Relaxed structures: MgLaAgIn

In MgLaAgIn, every Mg atom was replaced by Al or Sr. Each began in the structure of MgLaAgIn, and the atoms and the lattice relaxed within its symmetry.

MgLaAgIn (F-43m), relaxed in PBEsol (VASP):
{"group": "F-43m", "cell": {"a": 7.27}, "sites": [["Ag", "4c", 0.25, 0.25, 0.25], ["In", "4d", 0.25, 0.25, 0.75], ["La", "4a", 0, 0, 0], ["Mg", "4b", 0, 0, 0.5]]}

MgLaAgIn (F-43m), relaxed in BEEF-vdW (VASP):
{"group": "F-43m", "cell": {"a": 7.446}, "sites": [["Ag", "4c", 0.25, 0.25, 0.25], ["In", "4d", 0.25, 0.25, 0.75], ["La", "4a", 0, 0, 0], ["Mg", "4b", 0, 0, 0.5]]}

MgLaAgIn (F-43m), relaxed in LDA (GPAW):
{"group": "F-43m", "cell": {"a": 7.188}, "sites": [["Ag", "4c", 0.25, 0.25, 0.25], ["In", "4d", 0.25, 0.25, 0.75], ["La", "4a", 0, 0, 0], ["Mg", "4b", 0, 0, 0.5]]}

MgLaAgIn (F-43m), relaxed in WC (SIESTA):
{"group": "F-43m", "cell": {"a": 7.288}, "sites": [["Ag", "4c", 0.25, 0.25, 0.25], ["In", "4d", 0.25, 0.25, 0.75], ["La", "4a", 0, 0, 0], ["Mg", "4b", 0, 0, 0.5]]}

AlLaAgIn (F-43m), unstable to distortion according to a learned potential, relaxed in PBEsol (VASP):
{"group": "F-43m", "cell": {"a": 7.146}, "sites": [["Ag", "4c", 0.25, 0.25, 0.25], ["Al", "4b", 0, 0, 0.5], ["In", "4d", 0.25, 0.25, 0.75], ["La", "4a", 0, 0, 0]]}

AlLaAgIn (F-43m), unstable to distortion according to a learned potential, relaxed in BEEF-vdW (VASP):
{"group": "F-43m", "cell": {"a": 7.315}, "sites": [["Ag", "4c", 0.25, 0.25, 0.25], ["Al", "4b", 0, 0, 0.5], ["In", "4d", 0.25, 0.25, 0.75], ["La", "4a", 0, 0, 0]]}

AlLaAgIn (F-43m), unstable to distortion according to a learned potential, relaxed in LDA (GPAW):
{"group": "F-43m", "cell": {"a": 7.076}, "sites": [["Ag", "4c", 0.25, 0.25, 0.25], ["Al", "4b", 0, 0, 0.5], ["In", "4d", 0.25, 0.25, 0.75], ["La", "4a", 0, 0, 0]]}

AlLaAgIn (F-43m), unstable to distortion according to a learned potential, relaxed in r2SCAN (VASP):
{"group": "F-43m", "cell": {"a": 7.226}, "sites": [["Ag", "4c", 0.25, 0.25, 0.25], ["Al", "4b", 0, 0, 0.5], ["In", "4d", 0.25, 0.25, 0.75], ["La", "4a", 0, 0, 0]]}

SrLaAgIn (F-43m), relaxed in PBEsol (VASP):
{"group": "F-43m", "cell": {"a": 7.748}, "sites": [["Ag", "4c", 0.25, 0.25, 0.25], ["In", "4d", 0.25, 0.25, 0.75], ["La", "4a", 0, 0, 0], ["Sr", "4b", 0, 0, 0.5]]}

SrLaAgIn (F-43m), relaxed in BEEF-vdW (VASP):
{"group": "F-43m", "cell": {"a": 7.953}, "sites": [["Ag", "4c", 0.25, 0.25, 0.25], ["In", "4d", 0.25, 0.25, 0.75], ["La", "4a", 0, 0, 0], ["Sr", "4b", 0, 0, 0.5]]}

SrLaAgIn (F-43m), relaxed in LDA (GPAW):
{"group": "F-43m", "cell": {"a": 7.643}, "sites": [["Ag", "4c", 0.25, 0.25, 0.25], ["In", "4d", 0.25, 0.25, 0.75], ["La", "4a", 0, 0, 0], ["Sr", "4b", 0, 0, 0.5]]}

AlLaAgIn (F-43m), held on the lattice of MgLaAgIn, relaxed in PBEsol (VASP):
{"group": "F-43m", "cell": {"a": 7.27}, "sites": [["Ag", "4c", 0.25, 0.25, 0.25], ["Al", "4b", 0, 0, 0.5], ["In", "4d", 0.25, 0.25, 0.75], ["La", "4a", 0, 0, 0]]}

AlLaAgIn (F-43m), held on the lattice of MgLaAgIn, relaxed in BEEF-vdW (VASP):
{"group": "F-43m", "cell": {"a": 7.446}, "sites": [["Ag", "4c", 0.25, 0.25, 0.25], ["Al", "4b", 0, 0, 0.5], ["In", "4d", 0.25, 0.25, 0.75], ["La", "4a", 0, 0, 0]]}

AlLaAgIn (F-43m), held on the lattice of MgLaAgIn, relaxed in LDA (GPAW):
{"group": "F-43m", "cell": {"a": 7.188}, "sites": [["Ag", "4c", 0.25, 0.25, 0.25], ["Al", "4b", 0, 0, 0.5], ["In", "4d", 0.25, 0.25, 0.75], ["La", "4a", 0, 0, 0]]}

AlLaAgIn (F-43m), held on the lattice of MgLaAgIn, relaxed in r2SCAN (VASP):
{"group": "F-43m", "cell": {"a": 7.359}, "sites": [["Ag", "4c", 0.25, 0.25, 0.25], ["Al", "4b", 0, 0, 0.5], ["In", "4d", 0.25, 0.25, 0.75], ["La", "4a", 0, 0, 0]]}
